Relaxed structures: Pb2SSe

In Pb2SSe, one S atom in 7 was replaced by P or Cl. All runs used one cell of 28 atoms, in which the atoms and the lattice relaxed.

P substituting for S in Pb2SSe (R-3m), 1 in 7, relaxed in PBE (VASP):
{"group": "R-3", "cell": {"a": 11.423, "c": 21.077}, "sites": [["P", "3b", 0, 0, 0.5], ["Pb", "6c", 0, 0, 0.2468], ["Pb", "18f", 0.0441, 0.2303, 0.4207], ["Pb", "18f", 0.048, 0.2386, 0.9132], ["S", "18f", 0.0471, 0.2377, 0.1661], ["Se", "3a", 0, 0, 0], ["Se", "18f", 0.0484, 0.2374, 0.6665]]}

P substituting for S in Pb2SSe (R-3m), 1 in 7, relaxed in LDA (CP2K):
{"group": "R-3", "cell": {"a": 11.047, "c": 20.319}, "sites": [["P", "3a", 0, 0, 0], ["Pb", "6c", 0, 0, 0.2532], ["Pb", "18f", 0.0441, 0.8137, 0.9209], ["Pb", "18f", 0.0482, 0.8089, 0.4134], ["S", "18f", 0.0468, 0.8096, 0.6661], ["Se", "3b", 0, 0, 0.5], ["Se", "18f", 0.0484, 0.8108, 0.1664]]}

Cl substituting for S in Pb2SSe (R-3m), 1 in 7, relaxed in PBE (VASP):
{"group": "R-3", "cell": {"a": 11.468, "c": 21.311}, "sites": [["Cl", "3b", 0, 0, 0.5], ["Pb", "6c", 0, 0, 0.2465], ["Pb", "18f", 0.0456, 0.2358, 0.9132], ["Pb", "18f", 0.0524, 0.2537, 0.4175], ["S", "18f", 0.0482, 0.2379, 0.167], ["Se", "3a", 0, 0, 0], ["Se", "18f", 0.0473, 0.2378, 0.6663]]}

Cl substituting for S in Pb2SSe (R-3m), 1 in 7, relaxed in LDA (CP2K):
{"group": "R-3", "cell": {"a": 11.094, "c": 20.541}, "sites": [["Cl", "3b", 0, 0, 0.5], ["Pb", "6c", 0, 0, 0.2464], ["Pb", "18f", 0.046, 0.2362, 0.9132], ["Pb", "18f", 0.0518, 0.2518, 0.4177], ["S", "18f", 0.0479, 0.2378, 0.1669], ["Se", "3a", 0, 0, 0], ["Se", "18f", 0.0474, 0.2377, 0.6662]]}
